Relaxed structures: InAl2N3

Biaxial strain was applied to InAl2N3 in the (001) plane. Positive strain is tensile. Indices refer to the conventional cell of the ordered crystal (Cmc21). The atoms and the rest of the lattice relaxed, so that the only stress is the imposed one.

InAl2N3 (Cmc21), -2% biaxial strain in the (001) plane, relaxed in r2SCAN (VASP):
{"group": "Cmc2_1", "cell": {"a": 9.565, "b": 5.499, "c": 5.26}, "sites": [["Al", "8b", 0.1719, 0.1636, 0.9932], ["In", "4a", 0, 0.321, 0.4922], ["N", "4a", 0, 0.2989, 0.9048], ["N", "8b", 0.1852, 0.148, 0.3523]]}

InAl2N3 (Cmc21), -2% biaxial strain in the (001) plane, relaxed in PBE (VASP):
{"group": "Cmc2_1", "cell": {"a": 9.636, "b": 5.541, "c": 5.308}, "sites": [["Al", "8b", 0.1719, 0.1635, 0.9933], ["In", "4a", 0, 0.3212, 0.4927], ["N", "4a", 0, 0.2988, 0.9045], ["N", "8b", 0.1852, 0.148, 0.3521]]}

InAl2N3 (Cmc21), -1% biaxial strain in the (001) plane, relaxed in r2SCAN (VASP):
{"group": "Cmc2_1", "cell": {"a": 9.662, "b": 5.555, "c": 5.229}, "sites": [["Al", "8b", 0.1718, 0.1634, 0.9925], ["In", "4a", 0, 0.3215, 0.4891], ["N", "4a", 0, 0.2985, 0.9057], ["N", "8b", 0.1852, 0.1482, 0.3541]]}

InAl2N3 (Cmc21), -1% biaxial strain in the (001) plane, relaxed in PBE (VASP):
{"group": "Cmc2_1", "cell": {"a": 9.735, "b": 5.598, "c": 5.279}, "sites": [["Al", "8b", 0.1718, 0.1633, 0.9925], ["In", "4a", 0, 0.3217, 0.4897], ["N", "4a", 0, 0.2984, 0.9054], ["N", "8b", 0.1853, 0.1482, 0.3539]]}

InAl2N3 (Cmc21), +1% biaxial strain in the (001) plane, relaxed in r2SCAN (VASP):
{"group": "Cmc2_1", "cell": {"a": 9.858, "b": 5.667, "c": 5.166}, "sites": [["Al", "8b", 0.1717, 0.163, 0.9908], ["In", "4a", 0, 0.3221, 0.4831], ["N", "4a", 0, 0.2977, 0.9079], ["N", "8b", 0.1853, 0.1485, 0.3577]]}

InAl2N3 (Cmc21), +1% biaxial strain in the (001) plane, relaxed in PBE (VASP):
{"group": "Cmc2_1", "cell": {"a": 9.931, "b": 5.711, "c": 5.217}, "sites": [["Al", "8b", 0.1717, 0.163, 0.9909], ["In", "4a", 0, 0.3222, 0.484], ["N", "4a", 0, 0.2976, 0.9075], ["N", "8b", 0.1854, 0.1484, 0.3573]]}

InAl2N3 (Cmc21), +2% biaxial strain in the (001) plane, relaxed in r2SCAN (VASP):
{"group": "Cmc2_1", "cell": {"a": 9.955, "b": 5.723, "c": 5.133}, "sites": [["Al", "8b", 0.1717, 0.1628, 0.99], ["In", "4a", 0, 0.3223, 0.4801], ["N", "4a", 0, 0.2974, 0.9091], ["N", "8b", 0.1854, 0.1486, 0.3594]]}

InAl2N3 (Cmc21), +2% biaxial strain in the (001) plane, relaxed in PBE (VASP):
{"group": "Cmc2_1", "cell": {"a": 10.03, "b": 5.768, "c": 5.184}, "sites": [["Al", "8b", 0.1717, 0.1628, 0.9901], ["In", "4a", 0, 0.3224, 0.4813], ["N", "4a", 0, 0.2972, 0.9086], ["N", "8b", 0.1855, 0.1485, 0.3589]]}

InAl2N3 (Cmc21), +2% biaxial strain in the (001) plane, other dimensions held, relaxed in r2SCAN (VASP):
{"group": "Cmc2_1", "cell": {"a": 9.955, "b": 5.723, "c": 5.199}, "sites": [["Al", "8b", 0.1717, 0.1629, 0.9907], ["In", "4a", 0, 0.3224, 0.4828], ["N", "4a", 0, 0.2975, 0.9077], ["N", "8b", 0.1853, 0.1487, 0.358]]}

InAl2N3 (Cmc21), +2% biaxial strain in the (001) plane, other dimensions held, relaxed in PBE (VASP):
{"group": "Cmc2_1", "cell": {"a": 10.03, "b": 5.768, "c": 5.248}, "sites": [["Al", "8b", 0.1717, 0.1628, 0.9908], ["In", "4a", 0, 0.3225, 0.4837], ["N", "4a", 0, 0.2973, 0.9074], ["N", "8b", 0.1854, 0.1486, 0.3576]]}
